Relaxed structures: Ge2BiSb3Te8

In Ge2BiSb3Te8, every Te atom was replaced by S or Se. Each began in the structure of Ge2BiSb3Te8, and the atoms and the lattice relaxed within its symmetry.

Ge2BiSb3Se8 (Cm), relaxed in rev-vdW-DF2 (VASP):
{"group": "Cm", "cell": {"a": 26.118, "b": 4.044, "c": 7.002, "beta": 95.06}, "sites": [["Bi", "2a", 0.4982, 0.5, 0.0002], ["Ge", "2a", 0.3509, 0.5, 0.2853], ["Ge", "2a", 0.3514, 0, 0.7843], ["Sb", "2a", 0.1424, 0.5, 0.2133], ["Sb", "2a", 0.1455, 0, 0.7146], ["Sb", "2a", 0.4951, 0, 0.4966], ["Se", "2a", 0.0686, 0, 0.3595], ["Se", "2a", 0.07, 0.5, 0.8528], ["Se", "2a", 0.2032, 0, 0.0684], ["Se", "2a", 0.2043, 0.5, 0.566], ["Se", "2a", 0.3015, 0, 0.4364], ["Se", "2a", 0.3021, 0.5, 0.9334], ["Se", "2a", 0.4331, 0, 0.1509], ["Se", "2a", 0.4336, 0.5, 0.6382]]}
